Relaxed structures: In2Al6Sb5As3

Biaxial strain was applied to In2Al6Sb5As3 in the (0001) plane. Positive strain is tensile. Indices refer to the conventional cell of the ordered crystal (P3m1). The atoms and the rest of the lattice relaxed, so that the only stress is the imposed one.

In2Al6Sb5As3 (P3m1), relaxed in r2SCAN+rVV10 (VASP):
{"group": "P3m1", "cell": {"a": 4.283, "c": 28.291}, "sites": [["Al", "1a", 0, 0, 0.1244], ["Al", "1a", 0, 0, 0.6172], ["Al", "1a", 0, 0, 0.884], ["Al", "1c", "2/3", "1/3", 0.0119], ["Al", "1c", "2/3", "1/3", 0.2522], ["Al", "1c", "2/3", "1/3", 0.4896], ["As", "1a", 0, 0, 0.4651], ["As", "1c", "2/3", "1/3", 0.0993], ["As", "1c", "2/3", "1/3", 0.339], ["In", "1a", 0, 0, 0.3712], ["In", "1c", "2/3", "1/3", 0.7522], ["Sb", "1a", 0, 0, 0.2189], ["Sb", "1a", 0, 0, 0.711], ["Sb", "1a", 0, 0, 0.9783], ["Sb", "1c", "2/3", "1/3", 0.5843], ["Sb", "1c", "2/3", "1/3", 0.8513]]}

In2Al6Sb5As3 (P3m1), -0.5% biaxial strain in the (0001) plane, relaxed in r2SCAN (VASP):
{"group": "P3m1", "cell": {"a": 4.275, "c": 28.419}, "sites": [["Al", "1a", 0, 0, 0.1245], ["Al", "1a", 0, 0, 0.6174], ["Al", "1a", 0, 0, 0.884], ["Al", "1c", "2/3", "1/3", 0.0119], ["Al", "1c", "2/3", "1/3", 0.2523], ["Al", "1c", "2/3", "1/3", 0.4899], ["As", "1a", 0, 0, 0.465], ["As", "1c", "2/3", "1/3", 0.0991], ["As", "1c", "2/3", "1/3", 0.3388], ["In", "1a", 0, 0, 0.3714], ["In", "1c", "2/3", "1/3", 0.7523], ["Sb", "1a", 0, 0, 0.2188], ["Sb", "1a", 0, 0, 0.7109], ["Sb", "1a", 0, 0, 0.9782], ["Sb", "1c", "2/3", "1/3", 0.5843], ["Sb", "1c", "2/3", "1/3", 0.8512]]}

In2Al6Sb5As3 (P3m1), -0.5% biaxial strain in the (0001) plane, relaxed in PBEsol (VASP):
{"group": "P3m1", "cell": {"a": 4.268, "c": 28.335}, "sites": [["Al", "1a", 0, 0, 0.1242], ["Al", "1a", 0, 0, 0.6169], ["Al", "1a", 0, 0, 0.8845], ["Al", "1c", "2/3", "1/3", 0.0124], ["Al", "1c", "2/3", "1/3", 0.2521], ["Al", "1c", "2/3", "1/3", 0.489], ["As", "1a", 0, 0, 0.4648], ["As", "1c", "2/3", "1/3", 0.0997], ["As", "1c", "2/3", "1/3", 0.3391], ["In", "1a", 0, 0, 0.3711], ["In", "1c", "2/3", "1/3", 0.7529], ["Sb", "1a", 0, 0, 0.2187], ["Sb", "1a", 0, 0, 0.7109], ["Sb", "1a", 0, 0, 0.9786], ["Sb", "1c", "2/3", "1/3", 0.5838], ["Sb", "1c", "2/3", "1/3", 0.8514]]}

In2Al6Sb5As3 (P3m1), -1% biaxial strain in the (0001) plane, relaxed in r2SCAN (VASP):
{"group": "P3m1", "cell": {"a": 4.254, "c": 28.485}, "sites": [["Al", "1a", 0, 0, 0.1246], ["Al", "1a", 0, 0, 0.6175], ["Al", "1a", 0, 0, 0.8842], ["Al", "1c", "2/3", "1/3", 0.0121], ["Al", "1c", "2/3", "1/3", 0.2524], ["Al", "1c", "2/3", "1/3", 0.4899], ["As", "1a", 0, 0, 0.4649], ["As", "1c", "2/3", "1/3", 0.099], ["As", "1c", "2/3", "1/3", 0.3387], ["In", "1a", 0, 0, 0.3715], ["In", "1c", "2/3", "1/3", 0.7525], ["Sb", "1a", 0, 0, 0.2186], ["Sb", "1a", 0, 0, 0.7107], ["Sb", "1a", 0, 0, 0.9781], ["Sb", "1c", "2/3", "1/3", 0.5841], ["Sb", "1c", "2/3", "1/3", 0.8511]]}

In2Al6Sb5As3 (P3m1), -1% biaxial strain in the (0001) plane, relaxed in PBEsol (VASP):
{"group": "P3m1", "cell": {"a": 4.247, "c": 28.412}, "sites": [["Al", "1a", 0, 0, 0.1243], ["Al", "1a", 0, 0, 0.6171], ["Al", "1a", 0, 0, 0.8847], ["Al", "1c", "2/3", "1/3", 0.0126], ["Al", "1c", "2/3", "1/3", 0.2522], ["Al", "1c", "2/3", "1/3", 0.4892], ["As", "1a", 0, 0, 0.4647], ["As", "1c", "2/3", "1/3", 0.0995], ["As", "1c", "2/3", "1/3", 0.3389], ["In", "1a", 0, 0, 0.3713], ["In", "1c", "2/3", "1/3", 0.753], ["Sb", "1a", 0, 0, 0.2184], ["Sb", "1a", 0, 0, 0.7107], ["Sb", "1a", 0, 0, 0.9784], ["Sb", "1c", "2/3", "1/3", 0.5837], ["Sb", "1c", "2/3", "1/3", 0.8512]]}

In2Al6Sb5As3 (P3m1), -1.5% biaxial strain in the (0001) plane, relaxed in r2SCAN (VASP):
{"group": "P3m1", "cell": {"a": 4.232, "c": 28.553}, "sites": [["Al", "1a", 0, 0, 0.1247], ["Al", "1a", 0, 0, 0.6176], ["Al", "1a", 0, 0, 0.8845], ["Al", "1c", "2/3", "1/3", 0.0123], ["Al", "1c", "2/3", "1/3", 0.2525], ["Al", "1c", "2/3", "1/3", 0.49], ["As", "1a", 0, 0, 0.4647], ["As", "1c", "2/3", "1/3", 0.099], ["As", "1c", "2/3", "1/3", 0.3385], ["In", "1a", 0, 0, 0.3717], ["In", "1c", "2/3", "1/3", 0.7527], ["Sb", "1a", 0, 0, 0.2184], ["Sb", "1a", 0, 0, 0.7106], ["Sb", "1a", 0, 0, 0.978], ["Sb", "1c", "2/3", "1/3", 0.5838], ["Sb", "1c", "2/3", "1/3", 0.851]]}

In2Al6Sb5As3 (P3m1), -1.5% biaxial strain in the (0001) plane, relaxed in PBEsol (VASP):
{"group": "P3m1", "cell": {"a": 4.225, "c": 28.49}, "sites": [["Al", "1a", 0, 0, 0.1244], ["Al", "1a", 0, 0, 0.6173], ["Al", "1a", 0, 0, 0.8849], ["Al", "1c", "2/3", "1/3", 0.0127], ["Al", "1c", "2/3", "1/3", 0.2523], ["Al", "1c", "2/3", "1/3", 0.4894], ["As", "1a", 0, 0, 0.4645], ["As", "1c", "2/3", "1/3", 0.0994], ["As", "1c", "2/3", "1/3", 0.3387], ["In", "1a", 0, 0, 0.3715], ["In", "1c", "2/3", "1/3", 0.7532], ["Sb", "1a", 0, 0, 0.2182], ["Sb", "1a", 0, 0, 0.7106], ["Sb", "1a", 0, 0, 0.9783], ["Sb", "1c", "2/3", "1/3", 0.5835], ["Sb", "1c", "2/3", "1/3", 0.8511]]}

In2Al6Sb5As3 (P3m1), -1.5% biaxial strain in the (0001) plane, relaxed in r2SCAN+rVV10 (VASP):
{"group": "P3m1", "cell": {"a": 4.219, "c": 28.495}, "sites": [["Al", "1a", 0, 0, 0.1247], ["Al", "1a", 0, 0, 0.6176], ["Al", "1a", 0, 0, 0.8846], ["Al", "1c", "2/3", "1/3", 0.0125], ["Al", "1c", "2/3", "1/3", 0.2525], ["Al", "1c", "2/3", "1/3", 0.4898], ["As", "1a", 0, 0, 0.4647], ["As", "1c", "2/3", "1/3", 0.0991], ["As", "1c", "2/3", "1/3", 0.3385], ["In", "1a", 0, 0, 0.3717], ["In", "1c", "2/3", "1/3", 0.7529], ["Sb", "1a", 0, 0, 0.2184], ["Sb", "1a", 0, 0, 0.7104], ["Sb", "1a", 0, 0, 0.978], ["Sb", "1c", "2/3", "1/3", 0.5837], ["Sb", "1c", "2/3", "1/3", 0.851]]}

In2Al6Sb5As3 (P3m1), -1.5% biaxial strain in the (0001) plane, other dimensions held, relaxed in r2SCAN (VASP):
{"group": "P3m1", "cell": {"a": 4.232, "c": 28.356}, "sites": [["Al", "1a", 0, 0, 0.1246], ["Al", "1a", 0, 0, 0.6175], ["Al", "1a", 0, 0, 0.8843], ["Al", "1c", "2/3", "1/3", 0.0123], ["Al", "1c", "2/3", "1/3", 0.2524], ["Al", "1c", "2/3", "1/3", 0.4898], ["As", "1a", 0, 0, 0.4649], ["As", "1c", "2/3", "1/3", 0.0992], ["As", "1c", "2/3", "1/3", 0.3387], ["In", "1a", 0, 0, 0.3716], ["In", "1c", "2/3", "1/3", 0.7526], ["Sb", "1a", 0, 0, 0.2185], ["Sb", "1a", 0, 0, 0.7106], ["Sb", "1a", 0, 0, 0.9781], ["Sb", "1c", "2/3", "1/3", 0.5839], ["Sb", "1c", "2/3", "1/3", 0.8511]]}

In2Al6Sb5As3 (P3m1), -1.5% biaxial strain in the (0001) plane, other dimensions held, relaxed in PBEsol (VASP):
{"group": "P3m1", "cell": {"a": 4.225, "c": 28.26}, "sites": [["Al", "1a", 0, 0, 0.1242], ["Al", "1a", 0, 0, 0.6171], ["Al", "1a", 0, 0, 0.8848], ["Al", "1c", "2/3", "1/3", 0.0127], ["Al", "1c", "2/3", "1/3", 0.2522], ["Al", "1c", "2/3", "1/3", 0.4891], ["As", "1a", 0, 0, 0.4647], ["As", "1c", "2/3", "1/3", 0.0997], ["As", "1c", "2/3", "1/3", 0.3389], ["In", "1a", 0, 0, 0.3713], ["In", "1c", "2/3", "1/3", 0.7531], ["Sb", "1a", 0, 0, 0.2184], ["Sb", "1a", 0, 0, 0.7106], ["Sb", "1a", 0, 0, 0.9785], ["Sb", "1c", "2/3", "1/3", 0.5835], ["Sb", "1c", "2/3", "1/3", 0.8513]]}
